Ti4Mo3Ir (Pmmm)

The starting structure is a calculated one from the Alexandria database (agm006057580).

We optimised the atoms and lattice with plane-wave r2SCAN, keeping the symmetry. For comparison we relaxed it with PBEsol.

Computing times, on virtual CPUs of a shared AMD EPYC server
Method | k-points | One run
r2SCAN | 13×9×5 | 80 s on 1 CPU
PBEsol | 13×9×5 | 42 s on 1 CPU
r2SCAN+rVV10 | 13×9×5 | 60 s on 1 CPU
HSE06 | 11×7×4 | 54 s on 6 CPUs
HISS | 11×7×4 | 66 s on 6 CPUs
One run is the wall time to compute the 8-atom cell from scratch, at fixed geometry with those k-points, plus any analysis of its bands, orbitals and charges, which differs between methods.

The resistivity is only the part that phonons cause in a perfect, ordered crystal, by the Boltzmann equation with harmonic phonons and no thermal expansion. In tests, half of 74 compounds measured 1.1 to 2 times r2SCAN's value, or 1.2 to 2.1 times PBEsol's, in part from their defects. A quarter measured more, carbides often several times as much, and a few about a third less than was computed. Spin-orbit coupling is left out, and can matter with Ir: in tests with Ta, W, Re, Ir and Pt, leaving it out put the resistivity 4 to 36% low. With a mean free path under about 3 nm a real metal's resistivity begins to saturate. That is left out, and may be why PBEsol puts titanium's and vanadium's about 25% high. Vanadium's is 60% high in r2SCAN, which makes its coupling too strong. The mean over directions is the inverse of the mean conductivity, and is near a polycrystal's value.

Property | r2SCAN | PBEsol
Formation energy (eV/atom) | −0.345 | −0.339
Volume per atom (Å³) | 15.39 | 15.03
Resistivity from phonons at 300 K (mean over directions), in μΩ cm | 28.4 | 22.0
Bulk modulus (GPa) | n/a | 204

It has no band gap in r2SCAN, and the states at the Fermi level are mainly Ti d and Mo d. It has none in HSE06 or HISS either.

At 0 K, r2SCAN finds no imaginary vibration in a supercell of 192 atoms.

The crystal is orthorhombic (Pmmm). Its primitive cell in POSCAR format:
Ti4Mo3Ir
1.0
3.0922 0 0
0 4.469 0
0 0 8.9069
Ti Mo Ir
4 3 1
Direct
0 0 0
0 0 0.5
0 0.5 0.2536
0 0.5 0.7464
0.5 0.5 0
0.5 0 0.251
0.5 0 0.749
0.5 0.5 0.5